Relaxed structures: GaAlAsSb

In GaAlAsSb, every As atom was replaced by N or P. Each began in the structure of GaAlAsSb, and the atoms and the lattice relaxed within its symmetry.

GaAlNSb (P3m1), unstable to distortion according to a learned potential, relaxed in PBEsol (VASP):
{"group": "P3m1", "cell": {"a": 3.125, "c": 8.474}, "sites": [["Al", "1a", 0, 0, 0.1481], ["Ga", "1b", "1/3", "2/3", 0.4546], ["N", "1a", 0, 0, 0.3722], ["Sb", "1b", "1/3", "2/3", 0.7748]]}

GaAlPSb (P3m1), held on the lattice of GaAlAsSb, relaxed in PBEsol (VASP):
{"group": "P3m1", "cell": {"a": 4.174, "c": 6.887}, "sites": [["Al", "1a", 0, 0, 0.0245], ["Ga", "1b", "1/3", "2/3", 0.4796], ["P", "1a", 0, 0, 0.3747], ["Sb", "1b", "1/3", "2/3", 0.871]]}
